Relaxed structures: WCrS2Se2

Biaxial strain was applied to WCrS2Se2 in the (0001) plane. Positive strain is tensile. The atoms and the rest of the lattice relaxed, so that the only stress is the imposed one.

WCrS2Se2 (P3m1), -1% biaxial strain in the (0001) plane, relaxed in PBE+D3(BJ) (GPAW):
{"group": "P3m1", "cell": {"a": 3.129, "c": 12.353}, "sites": [["Cr", "1a", 0, 0, 0.2396], ["S", "1a", 0, 0, 0.8878], ["S", "1c", "2/3", "1/3", 0.1247], ["Se", "1a", 0, 0, 0.6183], ["Se", "1c", "2/3", "1/3", 0.3694], ["W", "1c", "2/3", "1/3", 0.7603]]}

WCrS2Se2 (P3m1), -2% biaxial strain in the (0001) plane, relaxed in PBE+D3(BJ) (GPAW):
{"group": "P3m1", "cell": {"a": 3.097, "c": 12.399}, "sites": [["Cr", "1a", 0, 0, 0.2395], ["S", "1a", 0, 0, 0.8883], ["S", "1c", "2/3", "1/3", 0.1244], ["Se", "1a", 0, 0, 0.6179], ["Se", "1c", "2/3", "1/3", 0.3696], ["W", "1c", "2/3", "1/3", 0.7603]]}

WCrS2Se2 (P3m1), -3% biaxial strain in the (0001) plane, relaxed in PBE+D3(BJ) (GPAW):
{"group": "P3m1", "cell": {"a": 3.066, "c": 12.449}, "sites": [["Cr", "1a", 0, 0, 0.2394], ["S", "1a", 0, 0, 0.8888], ["S", "1c", "2/3", "1/3", 0.1241], ["Se", "1a", 0, 0, 0.6174], ["Se", "1c", "2/3", "1/3", 0.3699], ["W", "1c", "2/3", "1/3", 0.7603]]}

WCrS2Se2 (P3m1), -3% biaxial strain in the (0001) plane, other dimensions held, relaxed in PBE+D3(BJ) (GPAW):
{"group": "P3m1", "cell": {"a": 3.066, "c": 12.305}, "sites": [["Cr", "1a", 0, 0, 0.2393], ["S", "1a", 0, 0, 0.8903], ["S", "1c", "2/3", "1/3", 0.1228], ["Se", "1a", 0, 0, 0.616], ["Se", "1c", "2/3", "1/3", 0.3711], ["W", "1c", "2/3", "1/3", 0.7604]]}
